Relaxed structures: Ga8Te2Se3S3

In Ga8Te2Se3S3, a fraction x of the Ga atoms was replaced by Al. Every composition used one cell of 16 atoms with 8 of these sites, and the atoms and the lattice relaxed.

Al8Te2Se3S3 (P3m1), relaxed in PBE+D3(BJ):
{"group": "P3m1", "cell": {"a": 3.749, "c": 32.486}, "sites": [["Al", "1a", 0, 0, 0.2059], ["Al", "1a", 0, 0, 0.2847], ["Al", "1a", 0, 0, 0.7097], ["Al", "1a", 0, 0, 0.7886], ["Al", "1c", "2/3", "1/3", 0.0431], ["Al", "1c", "2/3", "1/3", 0.468], ["Al", "1c", "2/3", "1/3", 0.5467], ["Al", "1c", "2/3", "1/3", 0.9645], ["S", "1a", 0, 0, 0.5766], ["S", "1b", "1/3", "2/3", 0.1761], ["S", "1b", "1/3", "2/3", 0.8185], ["Se", "1a", 0, 0, 0.079], ["Se", "1b", "1/3", "2/3", 0.3206], ["Se", "1b", "1/3", "2/3", 0.674], ["Te", "1a", 0, 0, 0.4237], ["Te", "1a", 0, 0, 0.9203]]}
